Computed properties of SrCu2Al3 (P6/mmm)

SrCu2Al3 was derived from SrAg2Al3 (P6/mmm) by replacing Ag by Cu.

Method
We optimised the atoms and lattice with plane-wave r2SCAN in our DFT code, keeping the symmetry. For comparison we relaxed it with PBEsol (our DFT code).

Computing times, on virtual CPUs of a shared AMD EPYC server
Method | k-points | One run
r2SCAN (our DFT code) | 7×7×8 | 28 s on 1 CPU
PBEsol (our DFT code) | 7×7×8 | 14 s on 1 CPU
MS2 (GPAW) | 7×7×8 | not given
HSE06 (our DFT code) | 6×6×7 | 46 s on 2 CPUs
One run is the wall time to compute the 6-atom cell from scratch, at fixed geometry with those k-points, plus any analysis of its bands, orbitals and charges, which differs between methods.

The plasma energy is the unscreened one, from the bands' slopes on the Fermi surface, which was sampled on a fine grid of its own, and not on the k-mesh. It is not the plasmon's energy, which is shifted by transitions between bands. Among metals that have been measured, Drude fits to optical data mostly come within 10% of such values for simple and noble metals. They are up to about 40% lower for transition metals and their compounds, and lower still for strongly correlated ones. The mean over directions is a root mean square. The resistivity is only the part that phonons cause in a perfect, ordered crystal, by the Boltzmann equation with harmonic phonons and no thermal expansion. In tests, half of 74 compounds measured 1.1 to 2 times r2SCAN's value, or 1.2 to 2.1 times PBEsol's, in part from their defects. A quarter measured more, carbides often several times as much, and a few about a third less than was computed. The mean over directions is the inverse of the mean conductivity, and is near a polycrystal's value.

Properties
Property | r2SCAN | PBEsol
Formation energy (eV/atom) | −0.319 | −0.295
Volume per atom (Å³) | 17.91 | 17.62
Resistivity from phonons at 300 K (mean over directions), in μΩ cm | 10.0 | 10.4
Drude plasma energy (mean over directions), in eV | 5.38 | 5.30

It has no band gap in r2SCAN. It has none in HSE06 either.

Stability
At 0 K, r2SCAN finds no imaginary vibration in a supercell of 72 atoms.

Structure
data_SrCu2Al3
_symmetry_space_group_name_H-M 'P6/mmm'
_symmetry_Int_Tables_number 191
_cell_length_a 5.5
_cell_length_b 5.5
_cell_length_c 4.101
_cell_angle_alpha 90
_cell_angle_beta 90
_cell_angle_gamma 120
loop_
_atom_site_label
_atom_site_fract_x
_atom_site_fract_y
_atom_site_fract_z
Al1 0 0.5 0.5
Sr1 0 0 0
Cu1 0.3333 0.6667 0